Relaxed structures: FePt5

Films of FePt5 with (10-10) faces were cut to different thicknesses. Each has the bulk's composition, and bare surfaces. Indices refer to the conventional cell of the ordered crystal (P-62m). On the hexagonal axes of the simpler crystal in which Fe and Pt aren't told apart, (10-10) is of the type {11-20}. The in-plane lattice was held at the bulk's, and all atoms relaxed.

FePt5 (P-62m), spin-polarized, relaxed in PBEsol:
{"group": "P-62m", "cell": {"a": 4.754, "c": 4.493}, "sites": [["Fe", "1a", 0, 0, 0], ["Pt", "2c", "1/3", "2/3", 0], ["Pt", "3g", 0, 0.3313, 0.5]]}

FePt5 (P-62m), spin-polarized, relaxed in r2SCAN+rVV10:
{"group": "P-62m", "cell": {"a": 4.77, "c": 4.507}, "sites": [["Fe", "1a", 0, 0, 0], ["Pt", "2c", "1/3", "2/3", 0], ["Pt", "3g", 0, 0.3324, 0.5]]}

The (10-10) surface of FePt5 (P-62m), 4.1 Å film, spin-polarized, relaxed in r2SCAN:
6
Lattice="4.7884 0 0 0 4.5245 0 0 0 15.7445" pbc="T T F"
Pt 4.713 0 6.586
Pt 3.232 2.262 6.583
Fe 2.371 0 7.872
Pt 0.893 2.262 7.872
Pt 4.713 0 9.159
Pt 3.232 2.262 9.161

The (10-10) surface of FePt5 (P-62m), 4.1 Å film, spin-polarized, relaxed in PBEsol:
6
Lattice="4.7541 0 0 0 4.493 0 0 0 15.7445" pbc="T T F"
Pt 4.661 0 6.589
Pt 3.232 2.247 6.583
Fe 2.322 0 7.872
Pt 0.908 2.247 7.872
Pt 4.661 0 9.155
Pt 3.232 2.247 9.162

The (10-10) surface of FePt5 (P-62m), 8.2 Å film, spin-polarized, relaxed in r2SCAN:
12
Lattice="4.7884 0 0 0 4.5245 0 0 0 19.8613" pbc="T T F"
Pt 4.597 0 6.604
Pt 3.284 2.262 6.569
Pt 0.902 2.262 7.744
Fe 2.339 0 7.935
Pt 3.216 2.262 9.25
Pt 0.028 0 9.257
Pt 2.422 0 10.604
Pt 0.822 2.262 10.611
Fe 4.733 0 11.926
Pt 3.296 2.262 12.117
Pt 2.203 0 13.257
Pt 0.89 2.262 13.293

The (10-10) surface of FePt5 (P-62m), 8.2 Å film, spin-polarized, relaxed in PBEsol:
12
Lattice="4.7541 0 0 0 4.493 0 0 0 19.8613" pbc="T T F"
Pt 4.607 0 6.625
Pt 3.256 2.247 6.61
Pt 0.885 2.247 7.771
Fe 2.322 0 7.912
Pt 0.009 0 9.26
Pt 3.183 2.247 9.272
Pt 2.386 0 10.601
Pt 0.806 2.247 10.59
Fe 4.699 0 11.949
Pt 3.262 2.247 12.09
Pt 2.23 0 13.237
Pt 0.879 2.247 13.251

The (10-10) surface of FePt5 (P-62m), 12.4 Å film, spin-polarized, relaxed in r2SCAN:
18
Lattice="4.7884 0 0 0 4.5245 0 0 0 23.978" pbc="T T F"
Pt 4.585 0 6.604
Pt 3.278 2.262 6.554
Pt 0.885 2.262 7.73
Fe 2.319 0 7.889
Pt 3.209 2.262 9.236
Pt 0.025 0 9.261
Pt 2.406 0 10.616
Pt 0.827 2.262 10.604
Fe 0.006 0 11.989
Pt 3.234 2.262 11.989
Pt 2.406 0 13.362
Pt 0.827 2.262 13.374
Pt 0.025 0 14.717
Pt 3.209 2.262 14.742
Fe 2.319 0 16.089
Pt 0.885 2.262 16.248
Pt 4.585 0 17.374
Pt 3.278 2.262 17.424

The (10-10) surface of FePt5 (P-62m), 12.4 Å film, spin-polarized, relaxed in PBEsol:
18
Lattice="4.7541 0 0 0 4.493 0 0 0 23.978" pbc="T T F"
Pt 4.598 0 6.638
Pt 3.239 2.247 6.612
Pt 0.87 2.247 7.778
Fe 2.313 0 7.886
Pt 0.021 0 9.28
Pt 3.181 2.247 9.267
Pt 2.383 0 10.623
Pt 0.807 2.247 10.623
Fe 0.007 0 11.989
Pt 3.201 2.247 11.989
Pt 2.383 0 13.355
Pt 0.807 2.247 13.355
Pt 0.021 0 14.698
Pt 3.181 2.247 14.711
Fe 2.313 0 16.092
Pt 0.87 2.247 16.2
Pt 4.598 0 17.34
Pt 3.239 2.247 17.366

The (10-10) surface of FePt5 (P-62m), 16.5 Å film, spin-polarized, relaxed in r2SCAN:
24
Lattice="4.7884 0 0 0 4.5245 0 0 0 28.0948" pbc="T T F"
Pt 3.272 2.262 6.542
Pt 4.573 0 6.591
Pt 0.88 2.262 7.71
Fe 2.31 0 7.88
Pt 3.196 2.262 9.22
Pt 0.012 0 9.254
Pt 2.394 0 10.611
Pt 0.816 2.262 10.586
Fe 0.011 0 11.962
Pt 3.227 2.262 11.972
Pt 2.421 0 13.366
Pt 0.829 2.262 13.353
Pt 0.027 0 14.729
Pt 3.223 2.262 14.742
Fe 2.405 0 16.133
Pt 0.832 2.262 16.123
Pt 0 0 17.484
Pt 3.211 2.262 17.509
Pt 2.407 0 18.841
Pt 0.802 2.262 18.875
Fe 4.704 0 20.214
Pt 3.274 2.262 20.385
Pt 2.179 0 21.504
Pt 0.878 2.262 21.552

The (10-10) surface of FePt5 (P-62m), 16.5 Å film, spin-polarized, relaxed in PBEsol:
24
Lattice="4.7541 0 0 0 4.493 0 0 0 28.0948" pbc="T T F"
Pt 4.587 0 6.643
Pt 3.238 2.247 6.612
Pt 0.867 2.247 7.775
Fe 2.31 0 7.901
Pt 0.015 0 9.286
Pt 3.173 2.247 9.265
Pt 2.378 0 10.634
Pt 0.804 2.247 10.624
Fe 0.006 0 11.978
Pt 3.198 2.247 11.99
Pt 2.389 0 13.371
Pt 0.806 2.247 13.356
Pt 0.012 0 14.724
Pt 3.183 2.247 14.739
Fe 2.384 0 16.117
Pt 0.821 2.247 16.105
Pt 0.001 0 17.461
Pt 3.181 2.247 17.471
Pt 2.392 0 18.809
Pt 0.796 2.247 18.83
Fe 4.687 0 20.194
Pt 3.244 2.247 20.319
Pt 2.21 0 21.451
Pt 0.861 2.247 21.483

The (10-10) surface of FePt5 (P-62m), 16.5 Å film, spin-polarized, relaxed in r2SCAN+rVV10:
24
Lattice="4.7703 0 0 0 4.5065 0 0 0 28.0948" pbc="T T F"
Pt 4.576 0 6.611
Pt 3.252 2.253 6.564
Pt 0.869 2.253 7.743
Fe 2.307 0 7.894
Pt 3.183 2.253 9.235
Pt 0.011 0 9.271
Pt 2.386 0 10.624
Pt 0.812 2.253 10.601
Fe 0.011 0 11.97
Pt 3.213 2.253 11.98
Pt 2.411 0 13.368
Pt 0.822 2.253 13.354
Pt 0.026 0 14.727
Pt 3.208 2.253 14.741
Fe 2.396 0 16.125
Pt 0.828 2.253 16.115
Pt 0 0 17.471
Pt 3.197 2.253 17.494
Pt 2.397 0 18.824
Pt 0.797 2.253 18.86
Fe 4.692 0 20.201
Pt 3.254 2.253 20.351
Pt 2.19 0 21.484
Pt 0.867 2.253 21.531
